Crystal record: Cu2SSe (P-6m2)

The starting structure is that of CuS (P6_3/mmc), with half of the S replaced by Se in one ordered arrangement.

Structure relaxed by PBEsol in the program VASP. Relaxed separately: the machine-learned potential MACE-MPA-0.

Computing times, on virtual CPUs of a shared server
Method | k-points | One run
PBEsol (VASP) | 10×10×2 | not given
r2SCAN (GPAW) | 10×10×2 | 16 min on 8 CPUs
HSE06 (VASP) | 5×5×1 | not given
MACE-MPA-0 | n/a | under 1 s on 1 CPU
One run is the wall time to compute the 12-atom cell from scratch, at fixed geometry with those k-points, plus any analysis of its bands, orbitals and charges, which differs between methods.

A machine-learned potential finds that this structure, once disturbed, distorts and gains at least 14 meV per atom. The density of states is a broadened average over interpolated bands, and can be 20% or more from the value at the Fermi level itself. The formation energy's elemental references include the S8 molecule.

The crystal is hexagonal, P-6m2 (No. 187), with a = 3.859 Å, c = 16.694 Å. Its sites are S 2g (0, 0, 0.1758), 1c (1/3, 2/3, 0); Cu 2h (1/3, 2/3, 0.1383), 2i (2/3, 1/3, 0.3548), 1e (2/3, 1/3, 0), 1d (1/3, 2/3, 1/2); Se 2g (0, 0, 0.3112), 1f (2/3, 1/3, 1/2).

Method | Formation energy (eV/atom) | Volume per atom (Å³) | Density of states within 0.4 eV of E_F (states/eV per atom)
PBEsol | −0.150 | 17.95 | 0.32
MACE-MPA-0 | −0.142 | 18.95 | n/a

It has no band gap in PBEsol.

At 0 K, MACE-MPA-0 finds it unstable, with imaginary vibration at the zone centre (down to 72i cm⁻¹).